Trigonal CrMoSi3C5 from first principles

This crystal was modelled from WMoSi3C5 (R3m; itself made from SiC by substitution) by replacing W by Cr.

How was it computed?
r2SCAN: meta-GGA DFT, gave the structure
HSE06: hybrid DFT, relaxed for itself

Computing times, on virtual CPUs of a shared AMD EPYC server
Method | k-points | One run
r2SCAN | 12×12×12 | 2.2 min on 4 CPUs
HSE06 | 11×11×11 | 2.7 min on 16 CPUs
HSE12s | 11×11×11 | 3.8 min on 16 CPUs
One run is the wall time to compute the 10-atom cell from scratch, at fixed geometry with those k-points, plus any analysis of its bands, orbitals and charges, which differs between methods.

r2SCAN tends to overstate a metal's moments. The formation energy's elemental references include diamond-cubic C. HSE06 tends to make a metal's bands too wide and its moments too large, so a GGA is often nearer to measurement. The density of states is a broadened average over interpolated bands, and can be 20% or more from the value at the Fermi level itself. Bulk CrMoSi3C5 was computed with parallel spins. At its relaxed geometry under PBEsol, the lower of two antiparallel starts ends within 15 meV per magnetic atom, so the true order is left open.

Where are the atoms?
The crystal is trigonal (R3m). Its primitive cell in JSON:
{"lattice_angstrom": [[1.5543, 2.6921, 0.0], [-1.5543, 2.6921, 0.0], [0.0, -1.7947, 13.24]], "species": ["C", "C", "C", "C", "C", "Si", "Si", "Si", "Mo", "Cr"], "fractional": [[0.133, 0.133, 0.3989], [0.3979, 0.3979, 0.1936], [0.605, 0.605, 0.8151], [0.8622, 0.8622, 0.5865], [0.0017, 0.0017, 0.005], [0.3504, 0.3504, 0.0511], [0.813, 0.813, 0.4391], [0.9533, 0.9533, 0.8599], [0.5517, 0.5517, 0.6552], [0.0819, 0.0819, 0.2456]]}

What does the calculation predict?
Property | Method and value
Formation energy (eV/atom) | r2SCAN gives 0.062, HSE06 gives 0.179
Spin moment per atom (μB) | r2SCAN gives 0.21, HSE06 gives 0.21
Volume per atom (Å³) | r2SCAN gives 11.08, HSE06 gives 11.02
Density of states at E_F (states/eV per atom) | r2SCAN gives 0.13, HSE06 gives 0.09

It has no band gap in r2SCAN. It has none in HSE06 or HSE12s either.

What is known of its stability?
At 0 K, r2SCAN finds no imaginary vibration at the zone centre. In r2SCAN it is unstable against its elements.